Relaxed structures: SnSiO4

One point defect at a time was put into SnSiO4: Si vacancy; H interstitial. The perfect cell has 24 atoms. Its lattice was held, and the atoms relaxed.

A neutral H interstitial in SnSiO4 (C2221), 24-atom cell, spin-polarized, relaxed in PBE (VASP):
25
Lattice="0 7.43 0 -7.4438 0 0 3.7219 3.715 7.5711" pbc="T T T"
Sn -2.316 3.81 0.035
O 0.229 5.986 0.488
O -3.504 2.332 0.619
O -1.331 4.193 1.674
Si 0.04 5.087 1.83
O -4.729 7.848 1.962
Si -3.512 1.569 2.072
O -6.135 4.065 2.069
O -2.096 8.211 2.285
H -4.678 7.097 2.608
O -0.073 5.958 3.227
O -3.797 2.544 3.353
Sn -5.159 3.901 3.766
Sn -1.206 7.429 3.839
O -4.309 5.7 3.92
O 0.114 8.712 4.468
O -2.371 6.908 5.325
O 1.236 3.48 5.355
Si -3.831 6.163 5.45
Si 0.061 9.812 5.69
O -1.406 3.081 5.781
O 2.502 7.22 6.022
O -3.797 4.821 6.366
O 0.33 9.088 7.148
Sn -2.369 3.81 7.394
